Relaxed structures: ZrC

In ZrC, one Zr atom in 16 was replaced by Rh or Ce. All runs used one cell of 32 atoms, in which the atoms and the lattice relaxed.

ZrC (Fm-3m), relaxed in vdW-DF3-opt1 (Quantum ESPRESSO):
{"group": "Fm-3m", "cell": {"a": 4.685}, "sites": [["C", "4b", 0, 0, 0.5], ["Zr", "4a", 0, 0, 0]]}

Rh substituting for Zr in ZrC (Fm-3m), 1 in 16, relaxed in r2SCAN (our DFT code):
{"group": "Im-3m", "cell": {"a": 9.38}, "sites": [["C", "8c", 0.25, 0.25, 0.25], ["C", "12d", 0, 0.25, 0.5], ["C", "12e", 0, 0, 0.2506], ["Rh", "2a", 0, 0, 0], ["Zr", "6b", 0, 0, 0.5], ["Zr", "24h", 0, 0.2483, 0.2483]]}

Rh substituting for Zr in ZrC (Fm-3m), 1 in 16, relaxed in PBEsol (our DFT code):
{"group": "Im-3m", "cell": {"a": 9.294}, "sites": [["C", "8c", 0.25, 0.25, 0.25], ["C", "12d", 0, 0.25, 0.5], ["C", "12e", 0, 0, 0.2494], ["Rh", "2a", 0, 0, 0], ["Zr", "6b", 0, 0, 0.5], ["Zr", "24h", 0, 0.2485, 0.2485]]}

Rh substituting for Zr in ZrC (Fm-3m), 1 in 16, relaxed in vdW-DF3-opt1 (Quantum ESPRESSO):
{"group": "Im-3m", "cell": {"a": 9.329}, "sites": [["C", "8c", 0.25, 0.25, 0.25], ["C", "12d", 0, 0.25, 0.5], ["C", "12e", 0, 0, 0.25], ["Rh", "2a", 0, 0, 0], ["Zr", "6b", 0, 0, 0.5], ["Zr", "24h", 0, 0.2485, 0.2485]]}

Rh substituting for Zr in ZrC (Fm-3m), 1 in 16, relaxed in r2SCAN+SOC (our DFT code):
{"group": "Im-3m", "cell": {"a": 9.379}, "sites": [["C", "8c", 0.25, 0.25, 0.25], ["C", "12d", 0, 0.25, 0.5], ["C", "12e", 0, 0, 0.2506], ["Rh", "2a", 0, 0, 0], ["Zr", "6b", 0, 0, 0.5], ["Zr", "24h", 0, 0.2483, 0.2483]]}

Rh substituting for Zr in ZrC (Fm-3m), 1 in 16, relaxed in HSE06 (our DFT code):
{"group": "Im-3m", "cell": {"a": 9.337}, "sites": [["C", "8c", 0.25, 0.25, 0.25], ["C", "12d", 0, 0.25, 0.5], ["C", "12e", 0, 0, 0.2506], ["Rh", "2a", 0, 0, 0], ["Zr", "6b", 0, 0, 0.5], ["Zr", "24h", 0, 0.2483, 0.2483]]}

Ce substituting for Zr in ZrC (Fm-3m), 1 in 16, relaxed in r2SCAN (our DFT code):
{"group": "Im-3m", "cell": {"a": 9.486}, "sites": [["C", "8c", 0.25, 0.25, 0.25], ["C", "12d", 0, 0.25, 0.5], ["C", "12e", 0, 0, 0.2561], ["Ce", "2a", 0, 0, 0], ["Zr", "6b", 0, 0, 0.5], ["Zr", "24h", 0, 0.2519, 0.2519]]}

Ce substituting for Zr in ZrC (Fm-3m), 1 in 16, relaxed in PBEsol (our DFT code):
{"group": "Im-3m", "cell": {"a": 9.399}, "sites": [["C", "8c", 0.25, 0.25, 0.25], ["C", "12d", 0, 0.25, 0.5], ["C", "12e", 0, 0, 0.2558], ["Ce", "2a", 0, 0, 0], ["Zr", "6b", 0, 0, 0.5], ["Zr", "24h", 0, 0.2519, 0.2519]]}

Ce substituting for Zr in ZrC (Fm-3m), 1 in 16, relaxed in r2SCAN+SOC (our DFT code):
{"group": "Im-3m", "cell": {"a": 9.485}, "sites": [["C", "8c", 0.25, 0.25, 0.25], ["C", "12d", 0, 0.25, 0.5], ["C", "12e", 0, 0, 0.2561], ["Ce", "2a", 0, 0, 0], ["Zr", "6b", 0, 0, 0.5], ["Zr", "24h", 0, 0.2519, 0.2519]]}

Ce substituting for Zr in ZrC (Fm-3m), 1 in 16, relaxed in HSE06 (our DFT code):
{"group": "Im-3m", "cell": {"a": 9.441}, "sites": [["C", "8c", 0.25, 0.25, 0.25], ["C", "12d", 0, 0.25, 0.5], ["C", "12e", 0, 0, 0.2556], ["Ce", "2a", 0, 0, 0], ["Zr", "6b", 0, 0, 0.5], ["Zr", "24h", 0, 0.2517, 0.2517]]}
